Relaxed structures: Zn2SiO4

In Zn2SiO4, one O atom in 16 (site 1 of 4) was replaced by S, As or Se. All runs used one cell of 28 atoms, in which the atoms and the lattice relaxed.

S substituting for O (site 1 of 4) in Zn2SiO4 (Imma), 1 in 16, relaxed in HSE06:
{"group": "Imm2", "cell": {"a": 5.723, "b": 11.824, "c": 8.634}, "sites": [["O", "2a", 0, 0, 0.2942], ["O", "2a", 0, 0, 0.7921], ["O", "2b", 0, 0.5, 0.2221], ["O", "4d", 0, 0.2317, 0.2607], ["O", "4d", 0, 0.2521, 0.7313], ["O", "8e", 0.2343, 0.1285, 0.4965], ["O", "8e", 0.2393, 0.3653, 0.4982], ["S", "2b", 0, 0.5, 0.7354], ["Si", "4d", 0, 0.1272, 0.3852], ["Si", "4d", 0, 0.3523, 0.6012], ["Zn", "2a", 0, 0, 0.0286], ["Zn", "2b", 0, 0.5, 0.9946], ["Zn", "4d", 0, 0.2541, 0.9962], ["Zn", "8e", 0.2485, 0.1244, 0.7513]]}

S substituting for O (site 1 of 4) in Zn2SiO4 (Imma), 1 in 16, relaxed in PBEsol:
{"group": "Imm2", "cell": {"a": 5.723, "b": 11.814, "c": 8.582}, "sites": [["O", "2a", 0, 0, 0.2902], ["O", "2a", 0, 0, 0.792], ["O", "2b", 0, 0.5, 0.2229], ["O", "4d", 0, 0.2331, 0.2582], ["O", "4d", 0, 0.2516, 0.7339], ["O", "8e", 0.235, 0.1285, 0.4972], ["O", "8e", 0.241, 0.3657, 0.4975], ["S", "2b", 0, 0.5, 0.7373], ["Si", "4d", 0, 0.1278, 0.3841], ["Si", "4d", 0, 0.3522, 0.6015], ["Zn", "2a", 0, 0, 0.0299], ["Zn", "2b", 0, 0.5, 0.9951], ["Zn", "4d", 0, 0.2541, 0.9966], ["Zn", "8e", 0.2483, 0.1243, 0.7512]]}

S substituting for O (site 1 of 4) in Zn2SiO4 (Imma), 1 in 16, relaxed in r2SCAN:
{"group": "Imm2", "cell": {"a": 5.723, "b": 11.819, "c": 8.586}, "sites": [["O", "2a", 0, 0, 0.2922], ["O", "2a", 0, 0, 0.7913], ["O", "2b", 0, 0.5, 0.2234], ["O", "4d", 0, 0.232, 0.2593], ["O", "4d", 0, 0.252, 0.7325], ["O", "8e", 0.2344, 0.1284, 0.4968], ["O", "8e", 0.2397, 0.3654, 0.4979], ["S", "2b", 0, 0.5, 0.7365], ["Si", "4d", 0, 0.1273, 0.3846], ["Si", "4d", 0, 0.3525, 0.6015], ["Zn", "2a", 0, 0, 0.0291], ["Zn", "2b", 0, 0.5, 0.9953], ["Zn", "4d", 0, 0.254, 0.9967], ["Zn", "8e", 0.2483, 0.1243, 0.7512]]}

As substituting for O (site 1 of 4) in Zn2SiO4 (Imma), 1 in 16, spin-polarized, relaxed in HSE06:
{"group": "Imm2", "cell": {"a": 5.679, "b": 11.949, "c": 8.853}, "sites": [["As", "2b", 0, 0.5, 0.7434], ["O", "2a", 0, 0, 0.3049], ["O", "2a", 0, 0, 0.789], ["O", "2b", 0, 0.5, 0.2241], ["O", "4d", 0, 0.2303, 0.2692], ["O", "4d", 0, 0.2477, 0.7256], ["O", "8e", 0.235, 0.1298, 0.5002], ["O", "8e", 0.2425, 0.3633, 0.4963], ["Si", "4d", 0, 0.1278, 0.3906], ["Si", "4d", 0, 0.348, 0.5975], ["Zn", "2a", 0, 0, 0.0149], ["Zn", "2b", 0, 0.5, 0.0032], ["Zn", "4d", 0, 0.2565, 0.9828], ["Zn", "8e", 0.2492, 0.3745, 0.2508]]}

As substituting for O (site 1 of 4) in Zn2SiO4 (Imma), 1 in 16, spin-polarized, relaxed in PBEsol:
{"group": "Imm2", "cell": {"a": 5.672, "b": 11.972, "c": 8.731}, "sites": [["As", "2b", 0, 0.5, 0.7461], ["O", "2a", 0, 0, 0.292], ["O", "2a", 0, 0, 0.7911], ["O", "2b", 0, 0.5, 0.2263], ["O", "4d", 0, 0.2318, 0.2619], ["O", "4d", 0, 0.2469, 0.7294], ["O", "8e", 0.2342, 0.1297, 0.4993], ["O", "8e", 0.2439, 0.3633, 0.4955], ["Si", "4d", 0, 0.1289, 0.386], ["Si", "4d", 0, 0.3476, 0.599], ["Zn", "2a", 0, 0, 0.0219], ["Zn", "2b", 0, 0.5, 0.005], ["Zn", "4d", 0, 0.2563, 0.9886], ["Zn", "8e", 0.2493, 0.1248, 0.7521]]}

As substituting for O (site 1 of 4) in Zn2SiO4 (Imma), 1 in 16, spin-polarized, relaxed in r2SCAN:
{"group": "Imm2", "cell": {"a": 5.692, "b": 11.974, "c": 8.727}, "sites": [["As", "2a", 0, 0, 0.2565], ["O", "2a", 0, 0, 0.774], ["O", "2b", 0, 0.5, 0.2106], ["O", "2b", 0, 0.5, 0.7008], ["O", "4d", 0, 0.2525, 0.2724], ["O", "4d", 0, 0.2701, 0.7364], ["O", "8e", 0.2342, 0.3702, 0.5004], ["O", "8e", 0.2423, 0.1371, 0.5046], ["Si", "4d", 0, 0.1523, 0.4019], ["Si", "4d", 0, 0.3721, 0.6119], ["Zn", "2a", 0, 0, 0.9964], ["Zn", "2b", 0, 0.5, 0.9807], ["Zn", "4d", 0, 0.2442, 0.0101], ["Zn", "8e", 0.2493, 0.375, 0.2488]]}

Se substituting for O (site 1 of 4) in Zn2SiO4 (Imma), 1 in 16, relaxed in HSE06:
{"group": "Imm2", "cell": {"a": 5.709, "b": 11.911, "c": 8.759}, "sites": [["O", "2a", 0, 0, 0.7749], ["O", "2b", 0, 0.5, 0.2074], ["O", "2b", 0, 0.5, 0.6988], ["O", "4d", 0, 0.2504, 0.2733], ["O", "4d", 0, 0.2702, 0.7357], ["O", "8e", 0.235, 0.3712, 0.5014], ["O", "8e", 0.2406, 0.1371, 0.5051], ["Se", "2a", 0, 0, 0.2627], ["Si", "4d", 0, 0.1523, 0.4039], ["Si", "4d", 0, 0.3734, 0.6123], ["Zn", "2a", 0, 0, 0.9979], ["Zn", "2b", 0, 0.5, 0.9761], ["Zn", "4d", 0, 0.2445, 0.0066], ["Zn", "8e", 0.2488, 0.375, 0.2482]]}

Se substituting for O (site 1 of 4) in Zn2SiO4 (Imma), 1 in 16, relaxed in PBEsol:
{"group": "Imm2", "cell": {"a": 5.716, "b": 11.91, "c": 8.674}, "sites": [["O", "2a", 0, 0, 0.2948], ["O", "2a", 0, 0, 0.7935], ["O", "2b", 0, 0.5, 0.2268], ["O", "4d", 0, 0.231, 0.2604], ["O", "4d", 0, 0.2491, 0.7302], ["O", "8e", 0.235, 0.1285, 0.499], ["O", "8e", 0.2422, 0.3629, 0.4941], ["Se", "2b", 0, 0.5, 0.7389], ["Si", "4d", 0, 0.1271, 0.3856], ["Si", "4d", 0, 0.3471, 0.5964], ["Zn", "2a", 0, 0, 0.0277], ["Zn", "2b", 0, 0.5, 0.0032], ["Zn", "4d", 0, 0.2555, 0.995], ["Zn", "8e", 0.2482, 0.1246, 0.7519]]}

Se substituting for O (site 1 of 4) in Zn2SiO4 (Imma), 1 in 16, relaxed in r2SCAN:
{"group": "Imm2", "cell": {"a": 5.716, "b": 11.92, "c": 8.679}, "sites": [["O", "2a", 0, 0, 0.2976], ["O", "2a", 0, 0, 0.7926], ["O", "2b", 0, 0.5, 0.227], ["O", "4d", 0, 0.2297, 0.2616], ["O", "4d", 0, 0.2496, 0.7285], ["O", "8e", 0.2346, 0.1285, 0.4988], ["O", "8e", 0.2408, 0.3626, 0.4943], ["Se", "2b", 0, 0.5, 0.738], ["Si", "4d", 0, 0.1266, 0.3865], ["Si", "4d", 0, 0.3476, 0.5964], ["Zn", "2a", 0, 0, 0.0263], ["Zn", "2b", 0, 0.5, 0.0029], ["Zn", "4d", 0, 0.2554, 0.9953], ["Zn", "8e", 0.2482, 0.1247, 0.7517]]}
